Computed properties of MoNbRu2 (Fm-3m)

This crystal was built from TiTaRu2 (Fm-3m; itself made from TiRu by substitution) by replacing Ta by Nb, then replacing Ti by Mo.

r2SCAN: meta-GGA DFT (VASP), gave the structure
PBEsol: plane-wave DFT (GPAW), relaxed for itself
SevenNet-l3i5: machine-learned potential, relaxed for itself

Computing times, on virtual CPUs of a shared server
Method | k-points | One run
r2SCAN (VASP) | 11×11×11 | not given
r2SCAN (GPAW) | 11×11×11 | 2.8 min on 2 CPUs
PBEsol (GPAW) | 11×11×11 | 68 s on 2 CPUs
rSCAN (GPAW) | 11×11×11 | 3.7 min on 2 CPUs
SevenNet-l3i5 | n/a | under 1 s on 1 CPU
One run is the wall time to compute the 4-atom cell from scratch, at fixed geometry with those k-points, plus any analysis of its bands, orbitals and charges, which differs between methods.

A machine-learned potential finds that this structure, once disturbed, distorts and gains at least 154 meV per atom. The density of states is a broadened average over interpolated bands, and can be 20% or more from the value at the Fermi level itself. The Fermi velocity is from interpolated bands, which at times puts it 10 to 20% too low.

Property | r2SCAN | PBEsol | SevenNet-l3i5
Formation energy (eV/atom) | 0.099 | 0.124 | −0.102
Volume per atom (Å³) | 15.29 | 14.98 | 15.63
Density of states at E_F (states/eV per atom) | 1.90 | 1.94 | n/a
Mean Fermi velocity (10⁵ m/s) | 2.7 | 2.7 | n/a

It has no band gap in r2SCAN, and the states at the Fermi level are mainly Ru d and Mo d.

At 0 K, PBEsol finds it unstable, with imaginary vibration at the zone centre (down to 55i cm⁻¹). In r2SCAN it is unstable against its elements.

The crystal is cubic (Fm-3m). Its primitive cell in extended XYZ format, in Å:
4
Lattice="0 3.1271 3.1271 3.1271 0 3.1271 3.1271 3.1271 0" pbc="T T T"
Mo 0 0 0
Ru 1.564 1.564 1.564
Ru 4.691 4.691 4.691
Nb 3.127 3.127 3.127